Relaxed structures: CuCNS

In CuCNS, one Cu atom in 8 was replaced by Al or In. All runs used one cell of 32 atoms, in which the atoms and the lattice relaxed.

CuCNS (R3m), relaxed in r2SCAN+SOC:
{"group": "R3m", "cell": {"a": 3.788, "c": 16.376}, "sites": [["C", "3a", 0, 0, 0.813], ["Cu", "3a", 0, 0, 0.9991], ["N", "3a", 0, 0, 0.8841], ["S", "3a", 0, 0, 0.7115]]}

Al substituting for Cu in CuCNS (R3m), 1 in 8, relaxed in HSE06:
{"group": "R3m", "cell": {"a": 7.648, "c": 32.92}, "sites": [["Al", "3a", 0, 0, 0.5121], ["C", "3a", 0, 0, 0.4199], ["C", "3a", 0, 0, 0.9026], ["C", "9b", 0.0008, 0.5004, 0.4031], ["C", "9b", 0.1074, 0.5537, 0.9079], ["Cu", "3a", 0, 0, 0.9958], ["Cu", "9b", 0.1697, 0.3394, 0.8298], ["Cu", "9b", 0.1729, 0.3457, 0.3306], ["N", "3a", 0, 0, 0.4557], ["N", "3a", 0, 0, 0.9377], ["N", "9b", 0.0027, 0.5014, 0.4382], ["N", "9b", 0.0494, 0.5247, 0.9417], ["S", "3a", 0, 0, 0.3707], ["S", "3a", 0, 0, 0.8521], ["S", "9b", 0.0162, 0.5081, 0.8573], ["S", "9b", 0.1677, 0.3354, 0.686]]}

Al substituting for Cu in CuCNS (R3m), 1 in 8, relaxed in PBEsol:
{"group": "R3m", "cell": {"a": 7.439, "c": 32.558}, "sites": [["Al", "3a", 0, 0, 0.4901], ["C", "3a", 0, 0, 0.0968], ["C", "3a", 0, 0, 0.5838], ["C", "9b", 0.1674, 0.3347, 0.93], ["C", "9b", 0.2219, 0.1109, 0.758], ["Cu", "3a", 0, 0, 0.0038], ["Cu", "9b", 0.0045, 0.5022, 0.5036], ["Cu", "9b", 0.1703, 0.3406, 0.3345], ["N", "3a", 0, 0, 0.0609], ["N", "3a", 0, 0, 0.5473], ["N", "9b", 0.1687, 0.3373, 0.8941], ["N", "9b", 0.1894, 0.3788, 0.3906], ["S", "3a", 0, 0, 0.1478], ["S", "3a", 0, 0, 0.6343], ["S", "9b", 0.0003, 0.5001, 0.6477], ["S", "9b", 0.177, 0.3539, 0.4764]]}

Al substituting for Cu in CuCNS (R3m), 1 in 8, relaxed in r2SCAN:
{"group": "R3m", "cell": {"a": 7.485, "c": 32.751}, "sites": [["Al", "3a", 0, 0, 0.4903], ["C", "3a", 0, 0, 0.097], ["C", "3a", 0, 0, 0.5831], ["C", "9b", 0.1669, 0.3339, 0.9299], ["C", "9b", 0.2199, 0.4399, 0.4247], ["Cu", "3a", 0, 0, 0.0042], ["Cu", "9b", 0.0065, 0.5033, 0.5036], ["Cu", "9b", 0.1693, 0.3385, 0.3347], ["N", "3a", 0, 0, 0.0614], ["N", "3a", 0, 0, 0.547], ["N", "9b", 0.1683, 0.3366, 0.8944], ["N", "9b", 0.1875, 0.375, 0.3909], ["S", "3a", 0, 0, 0.1476], ["S", "3a", 0, 0, 0.6331], ["S", "9b", 0.0008, 0.5004, 0.6472], ["S", "9b", 0.1749, 0.3498, 0.4764]]}

Al substituting for Cu in CuCNS (R3m), 1 in 8, relaxed in r2SCAN+SOC:
{"group": "R3m", "cell": {"a": 7.487, "c": 32.754}, "sites": [["Al", "3a", 0, 0, 0.5096], ["C", "3a", 0, 0, 0.4168], ["C", "3a", 0, 0, 0.9031], ["C", "9b", 0.0006, 0.5003, 0.4034], ["C", "9b", 0.1064, 0.5532, 0.9086], ["Cu", "3a", 0, 0, 0.9958], ["Cu", "9b", 0.0045, 0.5022, 0.9986], ["Cu", "9b", 0.1699, 0.3399, 0.8298], ["N", "3a", 0, 0, 0.4529], ["N", "3a", 0, 0, 0.9386], ["N", "9b", 0.0033, 0.5016, 0.439], ["N", "9b", 0.0414, 0.5207, 0.9424], ["S", "3a", 0, 0, 0.3669], ["S", "3a", 0, 0, 0.8525], ["S", "9b", 0.0165, 0.5083, 0.8569], ["S", "9b", 0.1671, 0.3342, 0.6862]]}

In substituting for Cu in CuCNS (R3m), 1 in 8, relaxed in HSE06:
32
Lattice="-8.0979 0.1669 -0.0675 -3.9045 -6.7627 0 4.0993 2.1418 10.9337" pbc="T T T"
Cu -9.196 -3.711 -0.028
Cu -0.004 -0.001 0.143
S -4.003 -2.2 0.274
S -5.925 -5.599 0.713
S -9.938 -5.649 0.835
S -7.888 -2.099 0.835
C -3.564 -2.454 1.84
C -6.025 -5.541 2.374
C -9.918 -5.597 2.5
C -7.924 -2.142 2.5
N -3.246 -2.637 2.948
N -6.09 -5.504 3.529
N -9.929 -5.594 3.658
N -7.931 -2.134 3.658
In -4.701 -1.797 4.771
Cu -6.022 -5.543 5.469
Cu -1.92 -5.603 5.657
Cu -0.014 -2.302 5.657
S -4.04 -4.432 6.119
S -2.089 -1.053 6.119
S -8.023 -4.387 6.258
S 1.165 -0.676 6.866
C -4.021 -4.363 7.774
C -2.139 -1.103 7.774
C -7.972 -4.417 7.924
C -6.066 -1.009 8.103
N -3.974 -4.324 8.93
N -2.149 -1.164 8.93
N -7.928 -4.443 9.079
N -5.506 -1.333 9.065
Cu -3.82 -4.499 10.851
Cu -1.921 -1.209 10.851

In substituting for Cu in CuCNS (R3m), 1 in 8, relaxed in PBEsol:
32
Lattice="-7.7522 0.1337 -0.0885 -3.7603 -6.5131 0 3.9596 2.056 10.8771" pbc="T T T"
Cu -0.001 -0.002 0.122
S -3.801 -2.15 0.237
S -5.691 -5.401 0.699
S -9.543 -5.475 0.812
S -7.553 -2.028 0.812
C -3.381 -2.393 1.811
C -5.784 -5.347 2.363
C -9.52 -5.421 2.478
C -7.589 -2.076 2.478
N -3.086 -2.563 2.944
N -5.84 -5.315 3.535
N -9.527 -5.429 3.651
N -7.585 -2.065 3.651
In -4.584 -1.698 4.676
Cu -5.789 -5.345 5.409
Cu -1.856 -5.405 5.606
Cu -0.01 -2.207 5.606
S -3.878 -4.246 6.074
S -2.025 -1.036 6.074
S -7.691 -4.246 6.205
S 1.11 -0.644 6.838
C -3.843 -4.212 7.73
C -2.036 -1.083 7.73
C -7.631 -4.281 7.872
C -5.754 -1.023 8.035
N -3.777 -4.195 8.9
N -2.018 -1.149 8.9
N -7.573 -4.315 9.041
N -5.199 -1.343 9.018
Cu -3.66 -4.321 10.768
Cu -4.784 -1.583 10.8
Cu -1.851 -1.187 10.768

In substituting for Cu in CuCNS (R3m), 1 in 8, relaxed in r2SCAN+SOC:
32
Lattice="-7.8505 0.158 -0.0954 -3.7884 -6.5617 0 4.0124 2.0579 10.914" pbc="T T T"
Cu 0.009 -0.008 0.138
S -3.828 -2.167 0.223
S -5.735 -5.441 0.72
S -9.634 -5.495 0.824
S -7.637 -2.036 0.824
C -3.381 -2.425 1.784
C -5.844 -5.378 2.379
C -9.623 -5.427 2.486
C -7.691 -2.08 2.486
N -3.069 -2.605 2.902
N -5.913 -5.338 3.542
N -9.642 -5.423 3.652
N -7.704 -2.066 3.652
In -4.597 -1.723 4.62
Cu -5.861 -5.368 5.438
Cu -1.878 -5.432 5.636
Cu -0.025 -2.223 5.636
S -3.928 -4.265 6.107
S -2.061 -1.032 6.107
S -7.787 -4.256 6.243
S 1.164 -0.675 6.864
C -3.883 -4.228 7.759
C -2.071 -1.089 7.759
C -7.716 -4.297 7.905
C -5.803 -1.027 8.052
N -3.809 -4.218 8.922
N -2.043 -1.158 8.922
N -5.236 -1.354 9.018
N -7.649 -4.336 9.067
Cu -3.673 -4.359 10.808
Cu -4.83 -1.588 10.823
Cu -1.853 -1.205 10.808
